Relaxed structures: AcOBr

One point defect at a time was put into AcOBr: O vacancy; Br vacancy; Ac interstitial. The perfect cell has 24 atoms. Its lattice was held, and the atoms relaxed.

AcOBr (P4/nmm), relaxed in PBEsol:
{"group": "P4/nmm", "origin": 2, "cell": {"a": 4.262, "c": 7.432}, "sites": [["Ac", "2c", 0.25, 0.25, 0.1671], ["Br", "2c", 0.25, 0.25, 0.6335], ["O", "2a", 0.25, 0.75, 0]]}

A neutral O vacancy in AcOBr (P4/nmm), 24-atom cell, relaxed in PBEsol:
{"group": "I-4m2", "cell": {"a": 8.523, "c": 14.864}, "sites": [["Ac", "8i", 0, 0.25, 0.4162], ["Ac", "8i", 0, 0.2555, 0.9143], ["Br", "8i", 0, 0.2463, 0.6837], ["Br", "8i", 0, 0.2488, 0.1815], ["O", "2b", 0, 0, 0.5], ["O", "4f", 0, 0.5, 0.0002], ["O", "8g", 0.2487, 0.2487, 0]]}

A neutral O vacancy in AcOBr (P4/nmm), 24-atom cell, relaxed in r2SCAN:
{"group": "I-4m2", "cell": {"a": 8.615, "c": 15.196}, "sites": [["Ac", "8i", 0, 0.2501, 0.4177], ["Ac", "8i", 0, 0.255, 0.9158], ["Br", "8i", 0, 0.2464, 0.6825], ["Br", "8i", 0, 0.2488, 0.1803], ["O", "2b", 0, 0, 0.5], ["O", "4f", 0, 0.5, 0.5001], ["O", "8g", 0.249, 0.249, 0]]}

A neutral Br vacancy in AcOBr (P4/nmm), 24-atom cell, spin-polarized, relaxed in PBEsol:
{"group": "I4mm", "cell": {"a": 8.523, "c": 14.864}, "sites": [["Ac", "2a", 0, 0, 0.0821], ["Ac", "2a", 0, 0, 0.5831], ["Ac", "4b", 0, 0.5, 0.0834], ["Ac", "8c", 0.2492, 0.2492, 0.4157], ["Br", "2a", 0, 0, 0.8154], ["Br", "4b", 0, 0.5, 0.317], ["Br", "8c", 0.2448, 0.2448, 0.1852], ["O", "8d", 0, 0.2497, 0.5005], ["O", "8d", 0, 0.2507, 0.999]]}

A neutral Br vacancy in AcOBr (P4/nmm), 24-atom cell, spin-polarized, relaxed in r2SCAN:
{"group": "I4mm", "cell": {"a": 8.615, "c": 15.196}, "sites": [["Ac", "2a", 0, 0, 0.0796], ["Ac", "2a", 0, 0, 0.582], ["Ac", "4b", 0, 0.5, 0.082], ["Ac", "8c", 0.2486, 0.2486, 0.4171], ["Br", "2a", 0, 0, 0.8165], ["Br", "4b", 0, 0.5, 0.3185], ["Br", "8c", 0.244, 0.244, 0.1841], ["O", "8d", 0, 0.2498, 0.5011], ["O", "8d", 0, 0.251, 0.9987]]}

A neutral Ac interstitial in AcOBr (P4/nmm), 24-atom cell, spin-polarized, relaxed in PBEsol:
25
Lattice="0 8.5232 0 -8.5232 0 0 4.2616 4.2616 7.4322" pbc="T T T"
O -6.478 2.102 0.041
O -2.216 2.194 0.311
Ac -2.216 8.151 0.94
Ac -6.478 4.414 1.128
Ac -2.216 4.484 1.145
Ac -6.478 8.518 1.243
Br -4.317 6.433 2.697
Br -0.115 6.433 2.697
Br -4.937 2.407 2.842
Br 0.504 2.407 2.842
Ac -2.216 10.155 3.022
Br -2.216 4.305 4.577
Br 2.046 8.356 4.706
Br 2.046 4.536 4.888
Br -2.216 8.221 5.131
Ac -4.274 10.661 6.026
Ac -0.158 10.661 6.026
Ac -4.391 6.386 6.333
Ac -0.041 6.386 6.333
O 2.046 10.554 7.007
O -2.216 10.715 7.31
O -4.274 12.723 7.338
O -0.158 12.723 7.338
O -0.054 8.596 7.427
O 4.146 8.596 7.427
